Computed properties of W2Mo3N5 (P-6m2)

The starting structure is that of MoN (P-6m2), with 2/5 of the Mo replaced by W in one ordered arrangement.

How was it computed?
We optimised the atoms and lattice with plane-wave PBE in VASP, keeping the symmetry. For comparison we relaxed it with the machine-learned potential MACE-MPA-0.

Computing times, on virtual CPUs of a shared server
Method | k-points | One run
PBE (VASP) | 13×13×2 | 2.9 min on 1 CPU
r2SCAN+rVV10 (VASP) | 13×13×2 | 8.4 min on 1 CPU
MACE-MPA-0 | n/a | under 1 s on 1 CPU
One run is the wall time to compute the 10-atom cell from scratch, at fixed geometry with those k-points, plus any analysis of its bands, orbitals and charges, which differs between methods.

The density of states is a broadened average over interpolated bands, and can be 20% or more from the value at the Fermi level itself.

Where are the atoms?
The crystal is hexagonal (P-6m2). Its primitive cell in POSCAR format:
W2Mo3N5
1.0
0 2.487 1.4359
0 -2.487 1.4359
14.3993 0 0
N Mo W
5 3 2
Direct
0.6667 0.3333 0.6972
0.6667 0.3333 0.9007
0.6667 0.3333 0.0993
0.6667 0.3333 0.3028
0.6667 0.3333 0.5
0 0 0.8019
0 0 0
0 0 0.1981
0 0 0.601
0 0 0.399

What is known of its stability?
At 0 K, MACE-MPA-0 finds no imaginary vibration in a supercell of 40 atoms.

What does the calculation predict?
Property | PBE | MACE-MPA-0
Formation energy (eV/atom) | −0.238 | −0.347
Volume per atom (Å³) | 10.28 | 9.90
Bulk modulus (GPa) | n/a | 441
Density of states at E_F (states/eV per atom) | 0.61 | n/a

It has no band gap in PBE, and the states at the Fermi level are mainly Mo d and W d. With 18×18×3 k-points in place of 13×13×2, PBE gives a density of states at E_F of 0.56 states/eV per atom.